Crystal record: W3MoSe4TeS3 (Pm)

This crystal was derived from W3MoSe4Te4 (Pm; itself made from WSe2 by substitution) by replacing 75% of the Te by S in an ordered pattern.

Method
We optimised the atoms and lattice with plane-wave PBE+D3(BJ) in GPAW, keeping the symmetry. We then ran the hybrid HSEsol (VASP) on the result.

Computing times, on virtual CPUs of a shared server
Method | k-points | One run
PBE+D3(BJ) (GPAW) | 4×8×2 | 2.2 min on 4 CPUs
r2SCAN+rVV10 (VASP) | 4×8×2 | not given
HSEsol (VASP) | 3×4×1 | not given
One run is the wall time to compute the 12-atom cell from scratch, at fixed geometry with those k-points, plus any analysis of its bands, orbitals and charges, which differs between methods.

The HSEsol k-mesh misses a band edge, which was reached by a step of 0.23 eV along the PBE+D3(BJ) bands. Spin-orbit coupling is left out of the properties listed below, though the crystal holds Te and W. The formation energy's elemental references include the S8 molecule.

Structure
Monoclinic, Pm (No. 6), with a = 5.617 Å, b = 3.254 Å, c = 12.725 Å, β = 90.2°
Se 1a (0.320, 0, 0.8887), 1a (0.680, 0, 0.3733), 1b (0.818, 1/2, 0.6186), 1a (0.681, 0, 0.1074)
Mo 1b (0.845, 1/2, 0.2415)
Te 1b (0.181, 1/2, 0.3934)
S 1a (0.321, 0, 0.6344), 1b (0.177, 1/2, 0.1227), 1b (0.823, 1/2, 0.8730)
W 1b (0.154, 1/2, 0.7534), 1a (0.347, 0, 0.2397), 1a (0.654, 0, 0.7539)

Properties
Property | Method and value
Band gap (eV) | PBE+D3(BJ) gives 0.68, HSEsol gives 1.17
Formation energy (eV/atom) | PBE+D3(BJ) gives −0.672
Volume per atom (Å³) | PBE+D3(BJ) gives 19.38

In PBE+D3(BJ) the gap is indirect; the conduction edge is mainly Mo d and W d.

Stability
At 0 K, the machine-learned potential PET-OMat-S+D3(BJ) finds no imaginary vibration in a supercell of 24 atoms. Its PBE+D3(BJ) energy of mixing from W3MoSe4Te4 and W3MoSe4S4 in the Pm structure is +5 meV/atom.